Relaxed structures: Sr2Ag2CTe

In Sr2Ag2CTe, every Sr atom was replaced by Ca or Pb. Each began in the structure of Sr2Ag2CTe, and the atoms and the lattice relaxed within its symmetry.

Ca2Ag2CTe (P-6m2), held on the lattice of Sr2Ag2CTe, relaxed in PBEsol (GPAW):
{"group": "P-6m2", "cell": {"a": 4.419, "c": 8.482}, "sites": [["Ag", "1a", 0, 0, 0], ["Ag", "1d", "1/3", "2/3", 0.5], ["C", "1b", 0, 0, 0.5], ["Ca", "2i", "2/3", "1/3", 0.3072], ["Te", "1c", "1/3", "2/3", 0]]}
